Relaxed structures: Ag2GeS3

In Ag2GeS3, every Ag atom was replaced by Li or Na. Each began in the structure of Ag2GeS3, and the atoms and the lattice relaxed within its symmetry.

Ag2GeS3 (Cmc21), relaxed in rSCAN (GPAW):
{"group": "Cmc2_1", "cell": {"a": 11.829, "b": 7.03, "c": 6.449}, "sites": [["Ag", "8b", 0.1556, 0.1479, 0.4886], ["Ge", "4a", 0, 0.3411, 0.9609], ["S", "4a", 0, 0.3585, 0.324], ["S", "8b", 0.1563, 0.1956, 0.8775]]}

Li2GeS3 (Cmc21), relaxed in PBEsol (VASP):
{"group": "Cmc2_1", "cell": {"a": 11.702, "b": 6.761, "c": 6.087}, "sites": [["Ge", "4a", 0, 0.3335, 0.9667], ["Li", "8b", 0.1665, 0.153, 0.4802], ["S", "4a", 0, 0.3469, 0.347], ["S", "8b", 0.1573, 0.1888, 0.8714]]}

Li2GeS3 (Cmc21), relaxed in rSCAN (GPAW):
{"group": "Cmc2_1", "cell": {"a": 11.76, "b": 6.801, "c": 6.141}, "sites": [["Ge", "4a", 0, 0.3339, 0.9662], ["Li", "8b", 0.1665, 0.1534, 0.4816], ["S", "4a", 0, 0.3498, 0.3431], ["S", "8b", 0.1562, 0.189, 0.8723]]}

Na2GeS3 (Cmc21), relaxed in PBEsol (VASP):
{"group": "Cmc2_1", "cell": {"a": 13.144, "b": 7.772, "c": 5.817}, "sites": [["Ge", "4a", 0, 0.3383, 0.9798], ["Na", "8b", 0.164, 0.1552, 0.4236], ["S", "4a", 0, 0.3823, 0.3692], ["S", "8b", 0.1413, 0.2029, 0.9104]]}

Na2GeS3 (Cmc21), relaxed in rSCAN (GPAW):
{"group": "Cmc2_1", "cell": {"a": 13.175, "b": 7.75, "c": 5.864}, "sites": [["Ge", "4a", 0, 0.3387, 0.9805], ["Na", "8b", 0.1641, 0.156, 0.4249], ["S", "4a", 0, 0.3822, 0.3663], ["S", "8b", 0.1408, 0.2034, 0.9102]]}

Na2GeS3 (Cmc21), held on the lattice of Ag2GeS3, relaxed in r2SCAN (VASP):
{"group": "Cmc2_1", "cell": {"a": 11.805, "b": 7.031, "c": 6.451}, "sites": [["Ge", "4a", 0, 0.3968, 0.9379], ["Na", "8b", 0.2006, 0.0023, 0.5724], ["S", "4a", 0, 0.3087, 0.2891], ["S", "8b", 0.1586, 0.2849, 0.8226]]}

Na2GeS3 (Cmc21), held on the lattice of Ag2GeS3, relaxed in PBEsol (VASP):
{"group": "Cmc2_1", "cell": {"a": 11.669, "b": 6.896, "c": 6.428}, "sites": [["Ge", "4a", 0, 0.4029, 0.9441], ["Na", "8b", 0.191, 0.0036, 0.5691], ["S", "4a", 0, 0.2963, 0.2924], ["S", "8b", 0.1601, 0.2935, 0.8211]]}

Na2GeS3 (Cmc21), held on the lattice of Ag2GeS3, relaxed in rSCAN (GPAW):
{"group": "Cmc2_1", "cell": {"a": 11.829, "b": 7.031, "c": 6.448}, "sites": [["Ge", "4a", 0, 0.3966, 0.9381], ["Na", "8b", 0.2015, 0.0016, 0.5726], ["S", "4a", 0, 0.3092, 0.2889], ["S", "8b", 0.1583, 0.2845, 0.8224]]}
